Relaxed structures from a DFT study of interstitial As in In2O3 (Ia-3)

They can include metastable forms, forms that only their symmetry keeps from distorting, and reference structures, such as a clean host or a free molecule. Many lattices were held, and may come from another functional.

A supercell with the defect (1 As, 32 In and 48 O atoms, charge +3), relaxed in r2SCAN:
81
Lattice="0 0 -10.1756 0 10.1756 0 10.1756 0 0" pbc="T T T"
In 2.679 3.038 -10.174
In 5.089 5.116 -10.169
In 7.549 7.192 -10.168
In 5.126 10.172 -10.174
O 3.748 1.386 -9.246
O 6.514 3.766 -9.214
O 1.386 6.566 -9.166
O 8.659 8.735 -9.162
As 1.071 1.071 -9.105
O 9.45 1.25 -8.953
O 1.222 9.45 -8.925
O 6.566 1.009 -8.788
O 0.93 3.748 -8.79
O 8.8 6.022 -8.752
O 6.016 6.519 -8.818
O 4.054 8.786 -8.796
O 3.754 4.167 -8.716
In 5.134 2.57 -7.971
In 10.084 7.558 -7.918
In 2.204 5.134 -7.606
In 7.264 5.096 -7.611
In 7.976 10.159 -7.601
In 3.038 0.002 -7.496
In 5.088 7.621 -7.267
In 0.002 2.679 -7.137
O 8.817 4.166 -6.475
O 3.744 6.068 -6.5
O 6.428 9.209 -6.525
O 1.386 0.929 -6.427
O 4.167 1.459 -6.421
O 6.068 3.675 -6.431
O 0.961 6.514 -6.41
O 9.205 8.768 -6.427
O 8.786 1.379 -6.121
O 6.511 6.438 -6.056
O 1.459 3.754 -6.008
O 3.7 8.817 -6.009
In 5.116 0.006 -5.086
In 7.621 2.908 -5.087
In 0.007 5.089 -5.059
In 5.094 5.094 -5.081
In 2.563 7.264 -5.079
In 7.619 7.965 -5.085
In 10.172 0.001 -5.05
In 2.57 2.204 -5.041
O 6.519 1.357 -4.159
O 1.423 8.799 -4.153
O 3.675 3.744 -4.107
O 8.733 6.417 -4.128
O 6.047 8.733 -3.758
O 3.765 0.961 -3.661
O 9.209 3.65 -3.747
O 6.438 4.119 -3.664
O 1.357 6.016 -3.656
O 4.119 6.511 -3.737
O 1.009 1.387 -3.609
O 8.839 9.204 -3.625
In 0.007 7.549 -2.983
In 5.096 2.564 -2.911
In 7.192 0.007 -2.626
In 2.908 5.088 -2.554
In 7.965 5.09 -2.556
In 2.257 10.084 -2.617
In 10.159 2.575 -2.199
In 5.09 7.619 -2.211
O 8.735 1.013 -1.516
O 6.022 1.423 -1.376
O 4.167 3.7 -1.358
O 1.379 4.054 -1.389
O 6.417 6.047 -1.442
O 1.012 8.659 -1.44
O 3.748 9.205 -1.407
O 9.204 6.551 -1.336
O 8.768 3.748 -0.97
O 3.65 6.428 -0.966
O 6.551 8.839 -0.971
O 1.251 1.224 -0.725
In 9.646 9.646 -0.529
In 7.558 2.257 -0.091
In 0.001 5.126 -0.003
In 2.574 7.976 -0.016

A supercell with the defect (1 As, 64 In and 96 O atoms, charge +3), relaxed in r2SCAN:
161
Lattice="-10.1756 -10.1756 0 -10.1756 0 -10.1756 0 -10.1756 -10.1756" pbc="T T T"
In -20.337 -20.337 -20.337
O -11.593 -11.505 -19.373
O -14.314 -13.808 -19.015
O -16.608 -16.215 -18.921
In -13.08 -15.235 -17.812
In -12.371 -10.165 -17.802
In -15.266 -12.733 -17.455
In -10.166 -7.618 -17.456
O -16.619 -14.284 -16.68
O -13.934 -11.139 -16.703
O -16.216 -18.921 -16.607
O -14.284 -16.68 -16.619
O -11.158 -11.599 -16.585
O -8.824 -9.194 -16.641
O -18.921 -16.607 -16.215
O -13.848 -13.919 -16.236
O -11.595 -8.828 -16.212
In -12.733 -17.455 -15.266
In -15.267 -15.267 -15.267
In -10.173 -15.257 -15.255
In -12.729 -12.381 -15.282
In -15.256 -10.172 -15.258
In -7.617 -7.972 -15.258
In -17.812 -13.08 -15.235
In -10.192 -10.167 -15.25
In -10.174 -5.094 -15.246
O -13.809 -19.014 -14.313
O -16.68 -16.619 -14.284
O -11.63 -13.944 -14.313
O -8.759 -11.539 -14.347
O -13.867 -8.81 -14.319
O -11.139 -16.703 -13.934
O -8.811 -14.318 -13.866
O -16.236 -13.848 -13.919
O -14.313 -11.629 -13.944
O -11.151 -6.511 -13.908
O -13.919 -16.236 -13.848
O -19.015 -14.313 -13.808
O -11.516 -11.155 -13.78
O -6.416 -9.209 -13.839
O -9.173 -8.786 -13.796
In -10.175 -12.809 -13.18
In -15.236 -17.812 -13.08
In -7.932 -10.261 -12.806
In -13.181 -10.174 -12.809
In -17.456 -15.265 -12.733
In -12.381 -15.281 -12.729
In -2.87 -10.167 -12.716
In -12.383 -5.067 -12.724
In -10.166 -17.802 -12.37
In -15.282 -12.729 -12.381
In -5.067 -12.724 -12.383
In -10.206 -7.61 -12.38
O -11.636 -9.171 -11.705
O -11.506 -19.372 -11.593
O -8.828 -16.211 -11.595
O -13.945 -14.313 -11.629
O -9.172 -11.703 -11.635
O -16.585 -11.158 -11.599
O -6.452 -11.133 -11.587
O -8.803 -6.145 -11.575
O -11.156 -13.78 -11.515
O -19.373 -11.593 -11.506
O -14.348 -8.759 -11.539
O -4.101 -8.741 -11.533
O -6.016 -6.493 -11.539
O -11.142 -3.675 -11.514
O -11.599 -16.585 -11.158
O -6.512 -13.908 -11.151
O -13.779 -11.515 -11.156
O -16.703 -13.934 -11.139
O -3.675 -11.514 -11.141
O -11.588 -6.452 -11.132
O -8.957 -8.977 -10.929
In -10.742 -10.739 -10.739
In -12.807 -7.931 -10.261
In -7.618 -17.456 -10.166
In -15.258 -15.255 -10.172
In -10.168 -15.25 -10.191
In -5.095 -15.246 -10.173
In -12.81 -13.181 -10.175
In -17.802 -12.37 -10.165
In -7.611 -12.38 -10.205
In -15.25 -10.191 -10.167
In -5.065 -10.161 -10.188
In -2.527 -7.966 -10.178
In -7.515 -7.143 -10.178
In -10.189 -5.064 -10.161
In -12.717 -2.869 -10.166
O -6.484 -8.8 -9.263
O -8.787 -13.796 -9.172
O -11.705 -11.636 -9.17
O -16.642 -8.824 -9.194
O -13.84 -6.415 -9.209
O -3.66 -6.43 -9.211
O -8.75 -3.741 -9.205
As -9.132 -9.132 -9.131
O -8.978 -10.929 -8.957
O -10.929 -8.959 -8.98
O -9.195 -16.641 -8.824
O -11.54 -14.348 -8.759
O -14.319 -13.866 -8.81
O -16.211 -11.595 -8.828
O -6.146 -11.575 -8.803
O -13.796 -9.173 -8.787
O -0.962 -8.731 -8.818
O -9.263 -6.483 -8.8
O -3.742 -9.205 -8.75
O -6.424 -6.031 -8.718
O -11.533 -4.099 -8.741
O -8.818 -0.961 -8.731
In -15.259 -7.617 -7.972
In -5.048 -7.619 -7.974
In -10.178 -2.526 -7.967
In -10.262 -12.807 -7.931
In -7.972 -15.258 -7.616
In -17.457 -10.166 -7.618
In -12.381 -10.206 -7.61
In -2.894 -5.111 -7.607
In -7.975 -5.047 -7.619
In -7.143 -10.178 -7.515
In -5.087 -2.541 -7.277
In -10.178 -7.514 -7.143
O -11.133 -11.588 -6.451
O -13.909 -11.151 -6.511
O -8.8 -9.263 -6.483
O -1.337 -6.056 -6.497
O -11.539 -6.016 -6.492
O -6.421 -4.115 -6.51
O -9.21 -13.839 -6.415
O -6.032 -8.718 -6.424
O -4.115 -6.51 -6.421
O -9.211 -3.659 -6.43
O -11.575 -8.803 -6.146
O -3.654 -3.739 -6.056
O -6.498 -1.337 -6.056
O -6.493 -11.539 -6.016
O -8.718 -6.423 -6.031
In -12.725 -12.383 -5.066
In -15.247 -10.173 -5.094
In -10.162 -10.188 -5.064
In -2.542 -7.278 -5.086
In -5.079 -5.078 -5.078
In -7.608 -2.894 -5.11
In -7.619 -7.974 -5.047
O -8.741 -11.532 -4.1
O -6.51 -6.421 -4.115
O -1.416 -3.735 -4.109
O -11.515 -11.141 -3.675
O -6.43 -9.211 -3.659
O -9.206 -8.75 -3.741
O -3.739 -6.056 -3.653
O -6.057 -3.654 -3.739
O -4.109 -1.415 -3.735
In -10.167 -12.716 -2.869
In -5.111 -7.607 -2.894
In -7.967 -10.178 -2.527
In -7.278 -5.086 -2.541
O -3.736 -4.109 -1.415
O -6.057 -6.498 -1.337
O -8.732 -8.817 -0.962

A supercell with the defect (1 As, 32 In and 48 O atoms, charge +3), relaxed in HSE06:
81
Lattice="0 0 -10.1514 0 10.1514 0 10.1514 0 0" pbc="T T T"
In 7.529 7.176 -10.15
In 5.074 5.106 -10.148
O 3.742 1.386 -9.227
O 6.49 3.754 -9.195
As 1.076 1.077 -9.074
O 1.375 6.556 -9.146
O 8.643 8.711 -9.15
O 9.442 1.244 -8.92
O 1.23 9.443 -8.907
O 6.555 1.005 -8.776
O 0.923 3.743 -8.765
O 6.002 6.503 -8.801
O 4.04 8.767 -8.779
O 3.74 4.16 -8.7
O 8.77 6.005 -8.736
In 5.118 2.563 -7.958
In 10.049 7.527 -7.901
In 2.193 5.12 -7.588
In 7.24 5.08 -7.596
In 7.956 10.131 -7.586
In 3.036 0.001 -7.477
In 5.073 7.6 -7.253
In 0 2.674 -7.115
O 8.791 4.153 -6.458
O 3.73 6.053 -6.487
O 6.413 9.182 -6.512
O 1.385 0.924 -6.409
O 4.159 1.451 -6.411
O 6.052 3.665 -6.42
O 0.956 6.491 -6.397
O 9.178 8.742 -6.421
O 8.766 1.373 -6.111
O 1.45 3.74 -5.992
O 6.49 6.421 -6.047
O 3.692 8.792 -5.999
In 5.105 0.003 -5.077
In 7.599 2.898 -5.077
In 5.078 5.079 -5.072
In 2.555 7.241 -5.071
In 7.597 7.943 -5.076
In 2.562 2.194 -5.032
In 0.002 5.075 -5.045
In 10.147 10.146 -5.044
O 6.502 1.35 -4.149
O 3.664 3.731 -4.098
O 8.71 6.401 -4.118
O 1.415 8.771 -4.147
O 6.033 8.711 -3.75
O 3.753 0.957 -3.66
O 9.181 3.639 -3.738
O 6.42 4.105 -3.66
O 4.104 6.491 -3.73
O 1.004 1.376 -3.596
O 1.349 6.003 -3.649
O 8.814 9.178 -3.628
In 0 7.53 -2.976
In 5.079 2.556 -2.91
In 7.175 0.001 -2.621
In 2.897 5.074 -2.551
In 7.942 5.075 -2.553
In 2.25 10.05 -2.625
In 10.13 2.566 -2.194
In 5.074 7.598 -2.208
O 8.71 1.002 -1.508
O 6.004 1.416 -1.381
O 4.152 3.693 -1.359
O 1.371 4.041 -1.385
O 6.4 6.034 -1.441
O 1.001 8.644 -1.44
O 3.73 9.179 -1.41
O 9.177 6.524 -1.336
O 8.74 3.731 -0.972
O 3.638 6.414 -0.969
O 6.523 8.815 -0.974
O 1.243 1.231 -0.708
In 9.639 9.64 -0.512
In 7.525 2.251 -0.102
In 2.673 3.037 0.001
In 10.145 5.107 -0.004
In 2.565 7.957 -0.02
In 5.106 10.148 -0.005

A supercell with the defect (1 As, 32 In and 48 O atoms, charge +3), relaxed in PBEsol:
81
Lattice="0 0 -10.1698 0 10.1698 0 10.1698 0 0" pbc="T T T"
In 5.088 5.113 -10.166
O 3.718 1.377 -9.234
O 6.506 3.759 -9.209
O 1.385 6.547 -9.163
O 8.652 8.732 -9.158
As 1.083 1.084 -9.086
O 9.427 1.26 -8.941
O 1.228 9.428 -8.91
O 6.546 1.007 -8.784
O 0.935 3.719 -8.793
O 8.796 6.017 -8.752
O 6.017 6.512 -8.816
O 4.054 8.776 -8.794
O 3.751 4.16 -8.717
In 5.123 2.565 -7.97
In 10.08 7.555 -7.922
In 2.199 5.124 -7.605
In 7.254 5.092 -7.612
In 7.968 10.155 -7.6
In 3.037 10.156 -7.489
In 5.086 7.612 -7.263
In 10.155 2.681 -7.132
O 1.376 0.936 -6.451
O 8.804 4.167 -6.468
O 3.739 6.062 -6.499
O 6.423 9.201 -6.52
O 4.159 1.453 -6.418
O 6.061 3.671 -6.43
O 0.96 6.507 -6.411
O 9.196 8.764 -6.43
O 8.775 1.376 -6.114
O 6.504 6.432 -6.056
O 1.452 3.752 -6.01
O 3.701 8.805 -6.003
In 5.112 0.004 -5.081
In 10.164 0.001 -5.055
In 7.611 2.906 -5.083
In 0.003 5.088 -5.057
In 5.088 5.089 -5.081
In 2.557 7.255 -5.078
In 7.613 7.962 -5.086
In 2.564 2.2 -5.046
O 6.511 1.354 -4.152
O 1.417 8.797 -4.153
O 3.67 3.74 -4.108
O 8.724 6.413 -4.127
O 6.042 8.725 -3.757
O 3.758 0.961 -3.663
O 9.2 3.65 -3.746
O 6.431 4.114 -3.665
O 1.353 6.018 -3.658
O 4.113 6.505 -3.738
O 1.006 1.386 -3.623
O 8.83 9.198 -3.633
In 0 7.549 -2.982
In 5.09 2.558 -2.914
In 7.187 0.001 -2.621
In 2.905 5.087 -2.558
In 7.961 5.084 -2.556
In 2.247 10.081 -2.615
In 10.154 2.57 -2.201
In 5.083 7.614 -2.208
O 8.731 1.012 -1.517
O 6.016 1.418 -1.373
O 4.166 3.702 -1.365
O 1.375 4.055 -1.394
O 6.412 6.043 -1.444
O 1.011 8.653 -1.438
O 3.739 9.197 -1.406
O 9.197 6.537 -1.339
O 8.763 3.74 -0.973
O 3.648 6.424 -0.969
O 6.536 8.831 -0.972
O 1.258 1.228 -0.742
In 9.652 9.653 -0.517
In 7.554 2.248 -0.089
In 2.68 3.038 -0.014
In 0 5.115 -0.005
In 7.548 7.188 0.001
In 2.569 7.969 -0.015
In 5.114 10.165 0.001
